Monoclinic YbYH2O4 from first principles

YbYH2O4 was modelled from LaHO2 (P21/m) by making a 1 + 1 superlattice of La and Y (010) planes (on the ordered crystal's own axes), then replacing La by Yb.

We optimised the atoms and lattice with plane-wave PBEsol in VASP, keeping the symmetry. For comparison we relaxed it with the machine-learned potential MACE-MPA-0.

Computing times, on virtual CPUs of a shared server
Method | k-points | One run
PBEsol (VASP) | 7×7×5 | 1.9 min on 1 CPU
MACE-MPA-0 | n/a | under 1 s on 1 CPU
One run is the wall time to compute the 8-atom cell from scratch, at fixed geometry with those k-points, plus any analysis of its bands, orbitals and charges, which differs between methods.

PBEsol: The 4f electrons are frozen in the core as in Yb3+, so there are no 4f levels or moments; without U the 4f levels lie too near the Fermi level. PBEsol (VASP): The Yb_3 pseudopotential probably shares the error of its neighbour Lu_3, which makes bonds to O and F up to about 1% shorter than in all-electron runs with the same functional, and volumes up to 4% smaller.

data_YbYH2O4
_symmetry_space_group_name_H-M 'Pm'
_symmetry_Int_Tables_number 6
_cell_length_a 4.242
_cell_length_b 3.557
_cell_length_c 5.852
_cell_angle_alpha 90
_cell_angle_beta 109.11
_cell_angle_gamma 90
loop_
_atom_site_label
_atom_site_fract_x
_atom_site_fract_y
_atom_site_fract_z
H1 0.9828 0 0.0683
H2 0.007 0.5 0.9096
O1 0.772 0 0.5619
O2 0.2381 0.5 0.4566
O3 0.7486 0 0.0595
O4 0.2471 0.5 0.9371
Y1 0.6694 0.5 0.3142
Yb1 0.335 0 0.6928

Yb has 7 O at 2.21 to 2.39 Å; Y has 7 O at 2.25 to 2.41 Å.

Property | PBEsol | MACE-MPA-0
Band gap (eV) | 4.02 | n/a
Formation energy (eV/atom) | −2.797 | −2.419
Volume per atom (Å³) | 10.43 | 11.19
Harmonic-mean electron mass (m_e) | 0.444 | n/a

In PBEsol the gap is indirect; the valence edge is mainly O p.

At 0 K, MACE-MPA-0 finds it unstable, with imaginary vibration at the zone centre (down to 149i cm⁻¹).